Computed properties of Mg2Cd3HgS6 (P3m1)

This crystal was derived from Mg2Cd3HgTe6 (P3m1; itself made from CdTe by substitution) by replacing Te by S.

r2SCAN: meta-GGA DFT (our DFT code), gave the structure
HSE06: hybrid DFT (our DFT code), at the r2SCAN geometry

Computing times, on virtual CPUs of a shared AMD EPYC server
Method | k-points | One run
r2SCAN (our DFT code) | 8×8×2 | 61 s on 1 CPU
mBEEF (VASP) | 8×8×2 | not given
TPSS (VASP) | 8×8×2 | not given
HSE06 (our DFT code) | 4×4×1 | 84 s on 1 CPU
HISS+SOC (our DFT code) | 4×4×1 | 3.6 min on 4 CPUs
One run is the wall time to compute the 12-atom cell from scratch, at fixed geometry with those k-points, plus any analysis of its bands, orbitals and charges, which differs between methods.

Spin-orbit coupling is left out of the properties listed below, though the crystal holds Hg. The formation energy's elemental references include the S8 molecule. For the thermal conductivity, force constants were fitted to randomly displaced supercells, with k-meshes of their own, for the phonons' Boltzmann equation with three-phonon, four-phonon and isotope scattering. The crystal is perfect, ordered and at its 0 K volume, and conduction and scattering by electrons are left out. With r2SCAN or PBEsol, half of about 90 measured crystals came within a fifth and nine in ten within a factor of 2, not counting the softest and most anharmonic, for which no value is given. A random alloy can conduct several times less than an ordered one, and tens of times less if its masses differ widely. A learned potential lacks long-range dipole forces, and is typically 10 to 25% from DFT.

data_Mg2Cd3HgS6
_symmetry_space_group_name_H-M 'P3m1'
_symmetry_Int_Tables_number 156
_cell_length_a 4.114
_cell_length_b 4.114
_cell_length_c 20.115
_cell_angle_alpha 90
_cell_angle_beta 90
_cell_angle_gamma 120
loop_
_atom_site_label
_atom_site_fract_x
_atom_site_fract_y
_atom_site_fract_z
Mg1 0.3333 0.6667 0.6673
Mg2 0.3333 0.6667 0.1682
Cd1 0 0 0.0025
Cd2 0 0 0.5015
Cd3 0.6667 0.3333 0.331
S1 0 0 0.8762
S2 0.6667 0.3333 0.7023
S3 0.3333 0.6667 0.5456
S4 0 0 0.3751
S5 0.6667 0.3333 0.2043
S6 0.3333 0.6667 0.0465
Hg1 0.6667 0.3333 0.8296

Band gap (eV): r2SCAN gives 1.33, HSE06 gives 1.90
Formation energy (eV/atom): r2SCAN gives −1.001
Volume per atom (Å³): r2SCAN gives 24.57
Mean lattice thermal conductivity at 300 K (W/(m K)): r2SCAN gives 4.10

In r2SCAN the gap is direct; the valence edge is mainly S p. Local-orbital LDA in the program CP2K disagrees on the band gap, giving 0.76 eV.

At 0 K, r2SCAN finds no imaginary vibration at the zone centre, though PBEsol in our DFT code finds a vibration that is very soft or unstable.